Relaxed structures: ZnSnN2

One point defect at a time was put into ZnSnN2: N vacancy (next to 1 Sn and 3 Zn); Sn vacancy; Sn-on-Zn antisite. The perfect cell has 28 atoms. Its lattice was held, and the atoms relaxed.

A neutral N vacancy (next to 1 Sn and 3 Zn) in ZnSnN2 (R3m), 28-atom cell, relaxed in PBEsol (VASP):
{"group": "R3", "cell": {"a": 8.95, "c": 16.381}, "sites": [["N", "3a", 0, 0, 0.2039], ["N", "9b", 0.0405, 0.8051, 0.3657], ["N", "9b", 0.0461, 0.8155, 0.8679], ["N", "9b", 0.1423, 0.4279, 0.2055], ["N", "9b", 0.1448, 0.4315, 0.6981], ["Sn", "3a", 0, 0, 0.7979], ["Sn", "9b", 0.0476, 0.8074, 0.4903], ["Sn", "9b", 0.1447, 0.4268, 0.822], ["Zn", "3a", 0, 0, 0.3314], ["Zn", "9b", 0.0441, 0.8112, 0.9941], ["Zn", "9b", 0.1096, 0.3845, 0.3277]]}

A neutral Sn vacancy in ZnSnN2 (R3m), 28-atom cell, spin-polarized, relaxed in PBEsol (VASP):
{"group": "R3", "cell": {"a": 8.95, "c": 16.381}, "sites": [["N", "3a", 0, 0, 0.3443], ["N", "3a", 0, 0, 0.8208], ["N", "9b", 0.0491, 0.8108, 0.5066], ["N", "9b", 0.0507, 0.7974, 0.0167], ["N", "9b", 0.1414, 0.4305, 0.3442], ["N", "9b", 0.1416, 0.4276, 0.8408], ["Sn", "9b", 0.0484, 0.8033, 0.6324], ["Sn", "9b", 0.1427, 0.4222, 0.9663], ["Zn", "3a", 0, 0, 0.471], ["Zn", "9b", 0.0463, 0.812, 0.1358], ["Zn", "9b", 0.1415, 0.4275, 0.472]]}

A neutral Sn-on-Zn antisite in ZnSnN2 (R3m), 28-atom cell, relaxed in PBEsol (VASP):
{"group": "R3", "cell": {"a": 8.95, "c": 16.381}, "sites": [["N", "3a", 0, 0, 0.2678], ["N", "3a", 0, 0, 0.7718], ["N", "9b", 0.0478, 0.806, 0.9363], ["N", "9b", 0.0481, 0.8107, 0.4402], ["N", "9b", 0.1406, 0.4263, 0.7744], ["N", "9b", 0.1427, 0.4282, 0.2665], ["Sn", "3a", 0, 0, 0.3913], ["Sn", "3a", 0, 0, 0.9007], ["Sn", "9b", 0.047, 0.8086, 0.0628], ["Sn", "9b", 0.1402, 0.4244, 0.3895], ["Zn", "9b", 0.0463, 0.8143, 0.5668], ["Zn", "9b", 0.1429, 0.4336, 0.9007]]}
